Relaxed structures: ScCd3

In ScCd3, one Sc atom in 6 was replaced by Mn, Lu or W. All runs used one cell of 24 atoms, in which the atoms and the lattice relaxed.

ScCd3 (P63/mmc), relaxed in PBEsol (VASP):
{"group": "P6_3/mmc", "cell": {"a": 6.277, "c": 4.806}, "sites": [["Cd", "6h", 0.1663, 0.3327, 0.25], ["Sc", "2d", "1/3", "2/3", 0.75]]}

Mn substituting for Sc in ScCd3 (P63/mmc), 1 in 6, spin-polarized, relaxed in PBEsol (VASP):
{"group": "R32", "cell": {"a": 10.796, "c": 14.426}, "sites": [["Cd", "9d", 0, 0.8261, 0], ["Cd", "9e", 0, 0.5006, 0.5], ["Cd", "18f", 0.0028, 0.8395, 0.3346], ["Cd", "18f", 0.0051, 0.5023, 0.1655], ["Mn", "3b", 0, 0, 0.5], ["Sc", "6c", 0, 0, 0.1618], ["Sc", "9d", 0, 0.3302, 0]]}

Lu substituting for Sc in ScCd3 (P63/mmc), 1 in 6, relaxed in PBEsol (VASP):
{"group": "R32", "cell": {"a": 10.913, "c": 14.453}, "sites": [["Cd", "9d", 0, 0.835, 0], ["Cd", "9e", 0, 0.4995, 0.5], ["Cd", "18f", 0.0011, 0.8311, 0.6681], ["Cd", "18f", 0.0027, 0.5019, 0.8327], ["Lu", "3b", 0, 0, 0.5], ["Sc", "6c", 0, 0, 0.1678], ["Sc", "9d", 0, 0.3346, 0]]}

W substituting for Sc in ScCd3 (P63/mmc), 1 in 6, relaxed in PBEsol (VASP):
{"group": "R32", "cell": {"a": 10.747, "c": 14.422}, "sites": [["Cd", "9d", 0, 0.8309, 0], ["Cd", "9e", 0, 0.5015, 0.5], ["Cd", "18f", 0.0024, 0.8375, 0.3371], ["Cd", "18f", 0.0025, 0.5002, 0.1655], ["Sc", "6c", 0, 0, 0.1654], ["Sc", "9d", 0, 0.331, 0], ["W", "3b", 0, 0, 0.5]]}
